W6Al2GaC3 (Cm)

This crystal was derived from Mo2GaC (R3m) by replacing Mo by W, then replacing 66.7% of the Ga by Al in an ordered pattern.

How was it computed?
Structure relaxed by r2SCAN in a DFT program. Relaxed separately: PBEsol and the machine-learned potential SevenNet-0.

Computing times, on virtual CPUs of a shared AMD EPYC server
Method | k-points | One run
r2SCAN | 7×7×5 | 2.2 min on 1 CPU
PBEsol | 7×7×5 | 74 s on 1 CPU
SevenNet-0 | n/a | under 1 s on 1 CPU
One run is the wall time to compute the 12-atom cell from scratch, at fixed geometry with those k-points, plus any analysis of its bands, orbitals and charges, which differs between methods.

The formation energy's elemental references include diamond-cubic C. The density of states is a broadened average over interpolated bands, and can be 20% or more from the value at the Fermi level itself.

What does the calculation predict?
Property | r2SCAN | PBEsol | SevenNet-0
Formation energy (eV/atom) | 0.040 | −0.003 | −0.099
Volume per atom (Å³) | 13.02 | 12.91 | 13.35
Bulk modulus (GPa) | n/a | 239 | 197
Density of states within 0.4 eV of E_F (states/eV per atom) | 0.58 | 0.61 | n/a
Shear modulus (GPa) | n/a | 99 | 50
Debye temperature from elasticity (K) | n/a | 385 | 277

It has no band gap in r2SCAN, and the states at the Fermi level are mainly W d.

What is known of its stability?
At 0 K, r2SCAN finds no imaginary vibration at the zone centre. In r2SCAN it is unstable against its elements.

Where are the atoms?
The crystal is monoclinic (Cm). Its primitive cell in extended XYZ format, in Å:
12
Lattice="-0.0013 5.0705 0.0003 4.3893 2.5342 0.0006 -1.4639 -0.8452 -7.0193" pbc="T T T"
C 1.461 5.913 -5.757
C 2.926 3.38 -5.762
C -0.003 3.381 -5.758
Al 0.001 3.38 -2.235
Al 1.464 0.846 -2.235
Ga 2.925 3.379 -2.249
W -0.003 0.003 -0.058
W 1.469 2.539 -0.057
W 2.927 5.065 -0.057
W -0.004 0 -4.445
W 1.462 2.534 -4.44
W 2.923 5.066 -4.444